Monoclinic FeMoGe2 from first principles

The starting structure is that of MnSi (P2_13), with Mn replaced by equal parts of Mo and Fe and Si replaced by Ge in one ordered arrangement.

Method
GPAW relaxed the cell in PBE, with GPAW's PBE PAW data sets, plane waves to 550 eV, Gaussian smearing of 0.1 eV. A copy was also relaxed with the machine-learned potential PET-OMat-S.

Computing times, on virtual CPUs of a shared server
Method | k-points | One run
PBE (GPAW) | 8×8×8 | 4.1 min on 8 CPUs
PET-OMat-S | n/a | under 1 s on 1 CPU
One run is the wall time to compute the 8-atom cell from scratch, at fixed geometry with those k-points, plus any analysis of its bands, orbitals and charges, which differs between methods.

The density of states is a broadened average over interpolated bands, and can be 20% or more from the value at the Fermi level itself. Bulk FeMoGe2 was computed with parallel spins. At its relaxed geometry under PBE, one antiparallel start ends about 20 meV per magnetic atom higher, and no other order was tried.

Structure
The crystal is monoclinic (P21). Its primitive cell in extended XYZ format, in Å:
8
Lattice="4.8906 0 -0.0142 0 4.8456 0 -0.0142 0 4.9062" pbc="T T T"
Fe 0.692 4.185 0.564
Fe 4.185 1.762 4.328
Ge 3.258 4.096 4.487
Ge 4.212 0.758 1.939
Ge 0.665 3.181 2.953
Ge 1.618 1.673 0.405
Mo 1.834 0.652 2.978
Mo 3.043 3.074 1.914

Stability
At 0 K, PET-OMat-S finds no imaginary vibration in a supercell of 64 atoms.

Properties
Property | Method and value
Formation energy (eV/atom) | PBE gives −0.067, PET-OMat-S gives −0.051
Spin moment per atom (μB) | PBE gives 0.46
Volume per atom (Å³) | PBE gives 14.53, PET-OMat-S gives 14.46
Bulk modulus (GPa) | PET-OMat-S gives 147
Density of states at E_F (states/eV per atom) | PBE gives 0.77

It has no band gap in PBE, and the states at the Fermi level are mainly Fe d and Mo d.